Crystal record: CdTiAs2 (R3m)

CdTiAs2 was derived from CdTiSb2 (R3m; itself made from AlSb by substitution) by replacing Sb by As.

We optimised the atoms and lattice with plane-wave PBEsol in GPAW, keeping the symmetry. We then ran the hybrid HSE06 (VASP) and LAK (VASP) on the result. For comparison we relaxed it with the machine-learned potential PET-OMAD-S.

Computing times, on virtual CPUs of a shared server
Method | k-points | One run
PBEsol (GPAW) | 8×8×8 | 2.3 min on 2 CPUs
LAK (VASP) | 8×8×8 | not given
HSE06 (VASP) | 4×4×4 | not given
PET-OMAD-S | n/a | under 1 s on 1 CPU
One run is the wall time to compute the 4-atom cell from scratch, at fixed geometry with those k-points, plus any analysis of its bands, orbitals and charges, which differs between methods.

The HSE06 k-mesh misses a band edge, which was reached by a step of 0.26 eV along the PBEsol bands. In PBEsol, the conduction edge lies off the points of symmetry and was only roughly located, which at times puts the electron mass 10% or more off.

The crystal is trigonal (R3m). Its primitive cell in POSCAR format:
CdTiAs2
1.0
-4.2839 0 0
2.1419 -3.71 0
2.1419 1.2367 6.2863
Ti Cd As
1 1 2
Direct
0.9864 0.9932 0.9795
0.9955 0.4977 0.4932
0.2816 0.6408 0.9224
0.2366 0.1183 0.3549

Ti has 4 As at 2.36 to 2.50 Å; Cd has 4 As at 2.62 to 2.70 Å.

Property | Method and value
Band gap (eV) | PBEsol gives 0.30, HSE06 gives 0.78, LAK gives 0.37
Formation energy (eV/atom) | PBEsol gives −0.122, PET-OMAD-S gives −0.146
Volume per atom (Å³) | PBEsol gives 24.98, PET-OMAD-S gives 24.06
Bulk modulus (GPa) | PET-OMAD-S gives 34
Harmonic-mean electron mass (m_e) | PBEsol gives 1.293, LAK gives 1.144

In PBEsol the gap is indirect; the valence edge is mainly Ti d and As p; the conduction edge is mainly Ti d.

At 0 K, PET-OMAD-S finds no imaginary vibration in a supercell of 32 atoms.